Magnetic moments of DyNiPb4 (Cmcm)

The starting structure is that of YNiGa4 (Cmcm), with Y replaced by Dy, and Ga replaced by Pb.

Method
VASP relaxed the atoms and the lattice in PBE, with PBE PAW potentials (Ni_pv, Dy_3, Pb_d), a 520 eV cutoff, Gaussian smearing of 0.1 eV and 6×6×4 k-points along the computed cell's own vectors. The spins are collinear and spin–orbit coupling is left out, so no moment has an orbital part. An atom's moment is the part within a sphere round it, so the atoms' moments needn't add up to the cell's.

Computing times, on virtual CPUs of a shared server
Method | k-points | Work | Runs | Total CPU time
PBE (VASP) | 6×6×4 | 1 cell of 12 atoms, relaxed | 14 | 28 h
A total includes any relaxation, mostly from another method's geometry, and further runs for band edges, spin states, other properties or references, whose cells and meshes can differ.

A machine-learned potential finds that the relaxed structure, once disturbed, distorts and gains about 33 meV per atom or more. The atoms moved far, or the cell changed much in shape, as it relaxed. So its bonds may not be those of the starting structure. The 4f electrons of Dy are frozen in the core, as in Dy³⁺, so no computed moment includes theirs. By Hund's rules the free ion has 10 μB, from spin and orbit together, and a crystal's field can lower that. The PBE formation energy is against the pure elements, each relaxed by the same method, and has no fitted corrections. In a test on known compounds, such values lay typically 0.05 eV per atom from measured enthalpies, and over 0.18 in one case of ten. It doesn't show whether the crystal is stable against other compounds.

Results
Property | Method and value
Net spin moment of the 12-atom cell, without the 4f electrons of Dy | PBE gives 0.00 μB
Formation energy | PBE gives −0.080 eV/atom
Volume | PBE gives 26.56 Å³ per atom

In PBE the state given has no atom with a moment of 0.1 μB or more, and no gap or one of under 0.1 eV. Its spins started with sizes of 1.5 μB on Ni. The crystal was first relaxed from a start with parallel spins, and two other patterns of signs were then tried at that geometry. Both ended with much the same moments as the first. An order that wasn't tried may lie lower. The relaxation kept the symmetry of the atoms and their starting spins. Any distortions of under 0.02 Å were then averaged out.

Structure
The crystal is orthorhombic, Cmcm (No. 63), with a = 4.318 Å, b = 21.904 Å, c = 6.741 Å. These and the sites are of the conventional cell, and the computed one has 12 atoms.

Element | Site | Position | Spin moment in PBE, without the 4f electrons of Dy (μB)
Ni | 4c | 0, 0.2028, 1/4 | 0.00
Dy | 4c | 0, 0.0883, 3/4 | 0.00
Pb | 4b | 0, 1/2, 0 | 0.00
Pb | 4c | 0, 0.0826, 1/4 | 0.00
Pb | 8f | 0, 0.3097, 0.0065 | 0.00